Relaxed structures: GeSi4

In GeSi4, one Ge atom in 10 was replaced by C or P. All runs used one cell of 50 atoms, in which the atoms and the lattice relaxed.

GeSi4 (I-4m2), relaxed in r2SCAN+rVV10:
{"group": "I-4m2", "cell": {"a": 3.87, "c": 27.363}, "sites": [["Ge", "4e", 0, 0, 0.1003], ["Si", "2b", 0, 0, 0.5], ["Si", "2c", 0, 0.5, 0.25], ["Si", "4e", 0, 0, 0.2994], ["Si", "4f", 0, 0.5, 0.0492], ["Si", "4f", 0, 0.5, 0.6514]]}

GeSi4 (I-4m2), relaxed in HISS:
{"group": "I-4m2", "cell": {"a": 3.862, "c": 27.296}, "sites": [["Ge", "4e", 0, 0, 0.1003], ["Si", "2b", 0, 0, 0.5], ["Si", "2c", 0, 0.5, 0.25], ["Si", "4e", 0, 0, 0.2994], ["Si", "4f", 0, 0.5, 0.0492], ["Si", "4f", 0, 0.5, 0.6514]]}

C substituting for Ge in GeSi4 (I-4m2), 1 in 10, relaxed in r2SCAN:
50
Lattice="-3.8428 -7.6856 0 7.6856 -3.8428 0 1.9214 -5.7642 13.5789" pbc="T T T"
Si 3.843 -5.764 1.239
Si -0.032 -9.641 1.284
Si 3.875 -9.573 1.284
Si 0.005 -5.774 1.324
Si -0.005 -1.912 1.324
Ge 3.856 -11.506 2.701
Ge -0.013 -7.708 2.701
Ge 3.833 -7.666 2.695
Ge 3.853 -3.862 2.695
Ge 0 -3.843 2.718
Si 1.922 -11.53 4.109
Si -1.921 -7.686 4.113
Si 1.92 -7.684 4.109
Si 5.763 -7.686 4.116
Si 1.923 -3.842 4.116
Si -1.943 -9.594 5.47
Si 1.921 -9.607 5.453
Si 5.786 -9.62 5.47
Si 1.939 -5.755 5.477
Si 5.746 -5.774 5.477
Si 3.81 -13.418 6.841
Si -0.009 -9.611 6.801
Si 3.852 -9.603 6.801
Si 0.033 -5.796 6.841
Si 3.843 -5.764 6.885
Si 7.686 -7.686 8.14
Si 0.045 -11.482 8.217
Si 3.794 -11.471 8.212
Si 0.049 -7.743 8.212
Si 3.798 -7.732 8.217
Si -1.923 -11.582 9.471
Si 5.764 -11.528 9.467
Si 5.766 -7.632 9.471
Si 1.923 -11.233 9.685
Si 1.92 -7.981 9.685
Ge 5.862 -13.475 10.851
Ge 1.946 -13.352 10.858
C 1.921 -9.607 10.854
Ge 5.666 -9.582 10.851
Ge 1.897 -5.862 10.858
Si 0.296 -9.608 12.023
Si 3.547 -9.605 12.023
Si 3.897 -13.451 12.238
Si 0 -13.45 12.243
Si 7.632 -9.605 12.238
Si 7.732 -11.574 13.493
Si 0.057 -11.479 13.499
Si 3.796 -11.483 13.493
Si 3.785 -7.735 13.499
Si 3.843 -15.371 13.571

C substituting for Ge in GeSi4 (I-4m2), 1 in 10, relaxed in PBEsol:
50
Lattice="-3.8362 -7.6723 0 7.6724 -3.8361 0 1.9181 -5.7542 13.5541" pbc="T T T"
Si 3.836 -5.754 1.229
Si -0.035 -9.627 1.278
Si 3.872 -9.553 1.278
Si 0.005 -5.765 1.321
Si -0.005 -1.907 1.321
Ge 3.85 -11.483 2.696
Ge -0.014 -7.698 2.696
Ge 3.824 -7.65 2.69
Ge 3.848 -3.858 2.69
Ge 0 -3.836 2.713
Si 1.92 -11.511 4.105
Si -1.918 -7.672 4.108
Si 1.916 -7.67 4.105
Si 5.752 -7.673 4.111
Si 1.92 -3.835 4.111
Si 1.918 -9.59 5.446
Si -1.943 -9.577 5.463
Si 5.779 -9.604 5.463
Si 5.734 -5.765 5.47
Si 1.939 -5.743 5.47
Si 3.8 -13.392 6.832
Si -0.01 -9.595 6.788
Si 3.847 -9.586 6.788
Si 0.036 -5.789 6.832
Si 3.836 -5.754 6.88
Si 7.672 -7.672 8.122
Si 0.05 -11.46 8.206
Si 3.782 -11.449 8.2
Si 0.054 -7.732 8.2
Si 3.786 -7.721 8.206
Si 5.754 -11.508 9.447
Si -1.92 -11.566 9.451
Si 5.756 -7.615 9.451
Si 1.919 -11.203 9.674
Si 1.917 -7.977 9.674
Ge 5.857 -13.453 10.832
Ge 1.945 -13.323 10.837
C 1.918 -9.59 10.833
Ge 5.651 -9.563 10.832
Ge 1.891 -5.857 10.837
Si 0.306 -9.592 11.993
Si 3.53 -9.589 11.993
Si 0 -13.426 12.222
Si 3.894 -13.428 12.217
Si 7.615 -9.589 12.217
Si 3.836 -15.344 13.547
Si 7.721 -11.56 13.463
Si 0.06 -11.454 13.469
Si 3.788 -11.457 13.463
Si 3.776 -7.727 13.469

C substituting for Ge in GeSi4 (I-4m2), 1 in 10, relaxed in r2SCAN+rVV10:
50
Lattice="-3.8357 -7.6713 0 7.6714 -3.8356 0 1.9178 -5.7535 13.5535" pbc="T T T"
Si 3.836 -5.753 1.236
Si -0.032 -9.624 1.282
Si 3.868 -9.554 1.282
Si 0.005 -5.763 1.322
Si -0.005 -1.908 1.322
Ge 3.849 -11.483 2.696
Ge -0.014 -7.695 2.696
Ge 3.825 -7.651 2.69
Ge 3.846 -3.856 2.69
Ge 0 -3.836 2.712
Si 1.919 -11.509 4.101
Si -1.918 -7.671 4.105
Si 1.917 -7.669 4.101
Si 5.752 -7.672 4.108
Si 1.919 -3.835 4.108
Si 1.918 -9.589 5.443
Si -1.941 -9.576 5.46
Si 5.776 -9.602 5.46
Si 5.735 -5.763 5.467
Si 1.936 -5.744 5.467
Si 3.802 -13.393 6.829
Si -0.01 -9.593 6.788
Si 3.845 -9.585 6.788
Si 0.034 -5.785 6.829
Si 3.836 -5.753 6.874
Si 7.671 -7.671 8.125
Si 0.046 -11.46 8.203
Si 3.786 -11.45 8.197
Si 0.05 -7.728 8.197
Si 3.789 -7.718 8.203
Si 5.754 -11.507 9.45
Si -1.919 -11.561 9.454
Si 5.755 -7.617 9.454
Si 1.919 -11.211 9.669
Si 1.916 -7.967 9.669
Ge 5.852 -13.45 10.832
Ge 1.943 -13.326 10.838
C 1.918 -9.589 10.834
Ge 5.655 -9.564 10.832
Ge 1.893 -5.852 10.838
Si 0.297 -9.591 11.999
Si 3.539 -9.588 11.999
Si 0 -13.425 12.22
Si 3.89 -13.426 12.215
Si 7.617 -9.587 12.215
Si 3.836 -15.343 13.546
Si 7.718 -11.554 13.467
Si 0.057 -11.457 13.473
Si 3.789 -11.46 13.467
Si 3.778 -7.722 13.473

C substituting for Ge in GeSi4 (I-4m2), 1 in 10, relaxed in HISS:
50
Lattice="-3.8261 -7.6522 0 7.6522 -3.8261 0 1.913 -5.7391 13.5184" pbc="T T T"
Si 3.826 -5.739 1.233
Si -0.032 -9.599 1.279
Si 3.858 -9.531 1.279
Si 0.005 -5.749 1.319
Si -0.005 -1.903 1.319
Ge 3.839 -11.455 2.689
Ge -0.013 -7.675 2.689
Ge 3.816 -7.632 2.682
Ge 0 -3.826 2.706
Ge 3.836 -3.846 2.682
Si 1.914 -11.48 4.089
Si -1.913 -7.652 4.093
Si 1.912 -7.65 4.089
Si 5.737 -7.653 4.097
Si 1.915 -3.825 4.097
Si -1.935 -9.552 5.446
Si 1.913 -9.565 5.429
Si 5.761 -9.578 5.446
Si 1.931 -5.73 5.453
Si 5.721 -5.749 5.453
Si 3.793 -13.36 6.811
Si -0.009 -9.569 6.771
Si 3.835 -9.561 6.771
Si 0.033 -5.771 6.811
Si 3.826 -5.739 6.856
Si 7.652 -7.652 8.104
Si 0.045 -11.431 8.182
Si 3.777 -11.421 8.176
Si 0.049 -7.71 8.176
Si 3.781 -7.699 8.182
Si -1.915 -11.533 9.431
Si 5.739 -11.478 9.426
Si 5.741 -7.597 9.431
Si 1.914 -11.18 9.646
Si 1.912 -7.95 9.646
Ge 5.838 -13.417 10.802
Ge 1.938 -13.292 10.811
C 1.913 -9.565 10.806
Ge 5.64 -9.54 10.802
Ge 1.888 -5.838 10.811
Si 0.298 -9.567 11.966
Si 3.528 -9.564 11.966
Si 0 -13.391 12.188
Si 3.881 -13.393 12.182
Si 7.597 -9.564 12.182
Si 7.699 -11.524 13.432
Si 0.058 -11.429 13.438
Si 3.779 -11.433 13.432
Si 3.768 -7.701 13.438
Si 3.826 -15.304 13.51

C substituting for Ge in GeSi4 (I-4m2), 1 in 10, relaxed in HSE06:
50
Lattice="-3.8413 -7.6826 0 7.6827 -3.8413 0 1.9207 -5.762 13.5726" pbc="T T T"
Si 3.841 -5.762 1.234
Si -0.033 -9.638 1.281
Si 3.875 -9.568 1.281
Si 0.005 -5.772 1.322
Si -0.005 -1.911 1.322
Ge 3.855 -11.5 2.7
Ge -0.014 -7.706 2.7
Ge 3.831 -7.662 2.694
Ge 3.852 -3.862 2.694
Ge 0 -3.841 2.718
Si 1.922 -11.526 4.11
Si -1.921 -7.683 4.114
Si 1.92 -7.68 4.11
Si 5.76 -7.683 4.118
Si 1.923 -3.84 4.118
Si -1.943 -9.59 5.471
Si 1.921 -9.603 5.453
Si 5.785 -9.616 5.471
Si 1.94 -5.752 5.478
Si 5.743 -5.772 5.478
Si 3.807 -13.412 6.84
Si -0.009 -9.607 6.798
Si 3.851 -9.599 6.798
Si 0.034 -5.795 6.84
Si 3.841 -5.762 6.886
Si 7.683 -7.683 8.134
Si 0.047 -11.476 8.214
Si 3.791 -11.465 8.208
Si 0.051 -7.741 8.208
Si 3.795 -7.73 8.214
Si -1.922 -11.579 9.464
Si 5.762 -11.524 9.46
Si 5.764 -7.627 9.464
Si 1.922 -11.222 9.684
Si 1.919 -7.984 9.684
Ge 5.862 -13.47 10.845
C 1.921 -9.603 10.848
Ge 5.662 -9.577 10.845
Ge 1.946 -13.345 10.853
Ge 1.895 -5.862 10.853
Si 0.302 -9.605 12.013
Si 3.539 -9.602 12.013
Si 0 -13.445 12.239
Si 3.897 -13.446 12.234
Si 7.627 -9.602 12.234
Si 7.73 -11.571 13.484
Si 0.059 -11.473 13.49
Si 3.794 -11.477 13.484
Si 3.782 -7.734 13.49
Si 3.841 -15.365 13.564

P substituting for Ge in GeSi4 (I-4m2), 1 in 10, relaxed in r2SCAN:
50
Lattice="-3.8678 -7.7336 0 7.7368 -3.8674 0 1.9345 -5.8005 13.6754" pbc="T T T"
Si 1.935 -9.667 0.001
Si -0.006 -9.679 1.33
Si 3.875 -9.655 1.33
Si 0.002 -5.804 1.349
Si 3.869 -5.801 1.316
Si -0.002 -1.93 1.349
Ge 3.874 -11.591 2.742
Ge -0.004 -7.744 2.742
Ge 3.866 -7.728 2.738
Ge 0 -3.867 2.748
Ge 3.871 -3.873 2.738
Si 1.935 -11.602 4.144
Si -1.934 -7.734 4.146
Si 1.935 -7.733 4.144
Si 5.802 -7.734 4.147
Si 1.935 -3.867 4.147
Si -1.943 -9.663 5.49
Si 1.935 -9.667 5.483
Si 5.812 -9.672 5.49
Si 1.94 -5.798 5.494
Si 5.798 -5.804 5.494
Si 3.857 -13.528 6.85
Si -0.002 -9.669 6.831
Si 3.872 -9.666 6.831
Si 0.012 -5.807 6.85
Si 3.869 -5.801 6.863
Si -0.003 -11.583 8.204
Si 3.87 -11.58 8.2
Si 0 -7.755 8.2
Si 3.872 -7.752 8.204
Si 7.737 -7.734 8.188
Si -1.939 -11.624 9.526
Si 5.803 -11.601 9.527
Si 5.809 -7.71 9.526
Si 1.935 -11.563 9.555
Si 1.934 -7.772 9.555
Ge 1.947 -13.514 10.947
Ge 5.824 -13.546 10.913
P 1.935 -9.667 10.929
Ge 5.783 -9.656 10.913
Ge 1.923 -5.821 10.947
Si 0.001 -13.534 12.335
Si 3.894 -13.54 12.337
Si 0.038 -9.668 12.308
Si 3.832 -9.667 12.308
Si 7.713 -9.662 12.337
Si 0.021 -11.601 13.665
Si 3.852 -11.605 13.661
Si 7.755 -11.598 13.661
Si 3.848 -7.734 13.665

P substituting for Ge in GeSi4 (I-4m2), 1 in 10, relaxed in PBEsol:
50
Lattice="-3.8621 -7.7237 0 7.7257 -3.8626 0 1.9318 -5.7932 13.6449" pbc="T T T"
Si 1.932 -9.655 0.002
Si -0.007 -9.669 1.324
Si 3.871 -9.642 1.324
Si 0.002 -5.797 1.346
Si 3.863 -5.793 1.309
Si -0.002 -1.927 1.346
Ge 3.869 -11.575 2.736
Ge -0.005 -7.735 2.736
Ge 3.86 -7.717 2.732
Ge 0 -3.862 2.744
Ge 3.867 -3.869 2.732
Si 1.932 -11.588 4.138
Si -1.931 -7.724 4.14
Si 1.932 -7.723 4.138
Si 5.793 -7.725 4.141
Si 1.933 -3.862 4.141
Si 1.932 -9.655 5.472
Si 5.806 -9.661 5.48
Si -1.941 -9.65 5.48
Si 1.938 -5.79 5.484
Si 5.788 -5.797 5.484
Si 3.85 -13.509 6.836
Si -0.003 -9.657 6.814
Si 3.867 -9.653 6.814
Si 0.014 -5.801 6.836
Si 3.863 -5.793 6.851
Si -0.002 -11.566 8.186
Si 3.863 -11.564 8.18
Si 0.001 -7.747 8.18
Si 3.866 -7.744 8.186
Si 7.726 -7.725 8.166
Si -1.937 -11.612 9.501
Si 5.795 -11.586 9.503
Si 1.933 -11.545 9.534
Si 1.931 -7.765 9.534
Si 5.801 -7.698 9.501
Ge 1.946 -13.495 10.923
Ge 5.817 -13.531 10.886
P 1.932 -9.655 10.904
Ge 5.773 -9.642 10.886
Ge 1.918 -5.815 10.923
Si 0.001 -13.517 12.309
Si 3.891 -13.524 12.311
Si 0.042 -9.655 12.278
Si 3.823 -9.655 12.278
Si 7.699 -9.649 12.311
Si 0.023 -11.585 13.634
Si 3.845 -11.589 13.629
Si 7.745 -11.583 13.629
Si 3.841 -7.725 13.634

P substituting for Ge in GeSi4 (I-4m2), 1 in 10, relaxed in r2SCAN+rVV10:
50
Lattice="-3.8612 -7.7181 0 7.7211 -3.8584 0 1.9299 -5.7882 13.6539" pbc="T T T"
Si 1.93 -9.647 0.001
Si -0.007 -9.66 1.328
Si 3.866 -9.635 1.328
Si 0.001 -5.792 1.348
Si 3.86 -5.788 1.314
Si -0.002 -1.926 1.348
Ge 3.865 -11.566 2.737
Ge -0.005 -7.728 2.737
Ge 3.857 -7.712 2.734
Ge 0 -3.859 2.744
Ge 3.864 -3.865 2.734
Si 1.929 -11.578 4.136
Si -1.931 -7.718 4.138
Si 1.93 -7.717 4.136
Si 5.79 -7.718 4.14
Si 1.931 -3.859 4.14
Si 5.8 -9.652 5.481
Si -1.941 -9.643 5.481
Si 1.93 -9.647 5.474
Si 1.935 -5.785 5.485
Si 5.785 -5.791 5.485
Si 3.848 -13.499 6.839
Si -0.004 -9.649 6.82
Si 3.863 -9.645 6.82
Si 0.012 -5.795 6.839
Si 3.86 -5.788 6.852
Si -0.004 -11.559 8.192
Si 3.86 -11.555 8.188
Si -0.001 -7.739 8.188
Si 3.863 -7.736 8.192
Si 7.721 -7.717 8.175
Si -1.937 -11.601 9.511
Si 5.79 -11.576 9.513
Si 1.93 -11.539 9.541
Si 1.929 -7.756 9.541
Si 5.796 -7.693 9.511
Ge 1.942 -13.485 10.93
Ge 5.811 -13.518 10.896
P 1.93 -9.647 10.912
Ge 5.769 -9.635 10.896
Ge 1.918 -5.809 10.93
Si -0.001 -13.506 12.315
Si 3.885 -13.512 12.317
Si 0.037 -9.648 12.288
Si 3.823 -9.647 12.288
Si 7.695 -9.641 12.317
Si 0.02 -11.577 13.644
Si 3.842 -11.58 13.639
Si 7.738 -11.573 13.639
Si 3.84 -7.717 13.644

P substituting for Ge in GeSi4 (I-4m2), 1 in 10, relaxed in HSE06:
50
Lattice="-3.8625 -7.725 0 7.7334 -3.8667 0 1.9354 -5.7959 13.685" pbc="T T T"
Si 1.937 -9.659 0
Si -0.003 -9.671 1.328
Si 3.877 -9.647 1.328
Si 0.005 -5.799 1.348
Si 3.868 -5.797 1.314
Si -0.001 -1.928 1.348
Ge 3.876 -11.581 2.744
Ge -0.002 -7.737 2.744
Ge 3.866 -7.722 2.741
Ge 3.87 -3.871 2.741
Ge 0.002 -3.863 2.751
Si 1.938 -11.592 4.15
Si 1.936 -7.726 4.15
Si -1.93 -7.726 4.152
Si 5.801 -7.73 4.154
Si 1.936 -3.864 4.154
Si -1.938 -9.653 5.497
Si 1.937 -9.659 5.49
Si 5.813 -9.666 5.497
Si 1.941 -5.793 5.501
Si 5.796 -5.801 5.501
Si 0.001 -9.66 6.836
Si 3.873 -9.658 6.836
Si 3.86 -13.516 6.856
Si 0.015 -5.802 6.856
Si 3.868 -5.797 6.87
Si 0.002 -11.571 8.211
Si 3.871 -11.57 8.206
Si 0.003 -7.749 8.206
Si 3.872 -7.747 8.211
Si 7.735 -7.73 8.192
Si -1.934 -11.615 9.529
Si 5.804 -11.593 9.531
Si 5.808 -7.704 9.529
Si 1.939 -11.549 9.561
Si 1.935 -7.77 9.561
Ge 5.826 -13.537 10.919
P 1.937 -9.659 10.936
Ge 5.781 -9.648 10.919
Ge 1.952 -13.501 10.955
Ge 1.923 -5.818 10.955
Si 0.006 -13.522 12.344
Si 3.898 -13.529 12.346
Si 0.045 -9.659 12.314
Si 3.829 -9.66 12.314
Si 7.71 -9.656 12.346
Si 0.027 -11.59 13.672
Si 3.853 -11.595 13.668
Si 7.755 -11.59 13.668
Si 3.848 -7.729 13.672
